Crystal record: Ca4Sn2S3O5 (Pm)

Ca4Sn2S3O5 was built from Ca2SnO4 (Pbam) by replacing 37.5% of the O by S in an ordered pattern.

Method
HSE06: hybrid DFT (VASP), gave the structure
r2SCAN: meta-GGA DFT (VASP), relaxed for itself
MACE-MPA-0: machine-learned potential, relaxed for itself

Computing times, on virtual CPUs of a shared Intel Xeon server
Method | k-points | One run
HSE06 (VASP) | 2×2×4 | 6.9 min on 16 CPUs
r2SCAN (VASP) | 4×3×8 | 3.8 min on 4 CPUs
MACE-MPA-0 | n/a | under 1 s on 1 CPU
One run is the wall time to compute the 14-atom cell from scratch, at fixed geometry with those k-points, plus any analysis of its bands, orbitals and charges, which differs between methods. Semilocal runs correct the energies, forces and stresses of HSE06 (VASP) for a coarse k-mesh, and a single run's time leaves them out.

An atom moved by 0.9 Å as the cell relaxed, so its bonds may not be those that it was built with. The cell's proportions changed by 28% as it relaxed. The formation energy's elemental references include the S8 molecule. The HSE06 k-mesh is coarse, which can put its gap about 0.1 eV off.

Structure
The crystal is monoclinic (Pm). Its primitive cell in POSCAR format:
Ca4Sn2S3O5
1.0
6.6081 0.8025 0
1.3569 10.8265 0
0 0 3.4672
S O Ca Sn
3 5 4 2
Direct
0.261 0.0477 0
0.7103 0.6561 0.5
0.282 0.3354 0.5
0.84 0.9676 0
0.6468 0.4026 0
0.3214 0.5966 0
0.1519 0.8135 0.5
0.8345 0.1843 0.5
0.9813 0.2954 0
0.9878 0.7278 0
0.5847 0.1877 0
0.4123 0.7875 0
0.0036 0.0012 0.5
0.4825 0.4967 0.5

Properties
Property | Method and value
Band gap (eV) | HSE06 gives 1.91, r2SCAN gives 1.23
Formation energy (eV/atom) | HSE06 gives −2.038, r2SCAN gives −2.204, MACE-MPA-0 gives −2.054
Volume per atom (Å³) | HSE06 gives 17.45, r2SCAN gives 17.51, MACE-MPA-0 gives 17.73
Bulk modulus (GPa) | MACE-MPA-0 gives 75

In HSE06 the gap is direct; the valence edge is mainly S p. Local-orbital LDA in the program SIESTA disagrees on the band gap, giving 0.59 eV.

Stability
At 0 K, MACE-MPA-0 finds no imaginary vibration in a supercell of 56 atoms.